Computed properties of Ti5In11 (P4mm)

This crystal was derived from Ti5Al11 (P4mm) by replacing Al by In.

How was it computed?
PBEsol: plane-wave DFT (Quantum ESPRESSO), gave the structure
PET-OMAD-S: machine-learned potential, relaxed for itself
r2SCAN: meta-GGA DFT (VASP), relaxed for itself

Computing times, on virtual CPUs of a shared Intel Xeon server
Method | k-points | One run
PBEsol (Quantum ESPRESSO) | 8×8×2 | 10 min on 16 CPUs
r2SCAN (VASP) | 8×8×2 | not given
OFR2 (VASP) | 8×8×2 | not given
PET-OMAD-S | n/a | under 1 s on 1 CPU
One run is the wall time to compute the 16-atom cell from scratch, at fixed geometry with those k-points, plus any analysis of its bands, orbitals and charges, which differs between methods.

The density of states is a broadened average over interpolated bands, and can be 20% or more from the value at the Fermi level itself.

Where are the atoms?
{"space_group": "P4mm (No. 99)", "abc_angstrom": [4.212, 4.212, 17.963], "angles": [90, 90, 90], "sites": [["In", "1a", 0, 0, 0.7335], ["In", "1b", 0.5, 0.5, 0.2486], ["In", "1b", 0.5, 0.5, 0.9934], ["In", "2c", 0, 0.5, 0.1213], ["In", "2c", 0, 0.5, 0.3758], ["In", "2c", 0, 0.5, 0.6059], ["In", "2c", 0, 0.5, 0.8642], ["Ti", "1a", 0, 0, 0.0008], ["Ti", "1a", 0, 0, 0.2451], ["Ti", "1a", 0, 0, 0.4857], ["Ti", "1b", 0.5, 0.5, 0.4952], ["Ti", "1b", 0.5, 0.5, 0.7321]]}

What is known of its stability?
At 0 K, PET-OMAD-S finds no imaginary vibration in a supercell of 64 atoms.

What does the calculation predict?
Property | PBEsol | PET-OMAD-S | r2SCAN
Formation energy (eV/atom) | n/a | −0.118 | −0.156
Volume per atom (Å³) | 19.92 | 19.96 | 20.51
Bulk modulus (GPa) | n/a | 87 | n/a
Density of states within 0.4 eV of E_F (states/eV per atom) | 0.57 | n/a | 0.50

It has no band gap in PBEsol, and the states at the Fermi level are mainly Ti d.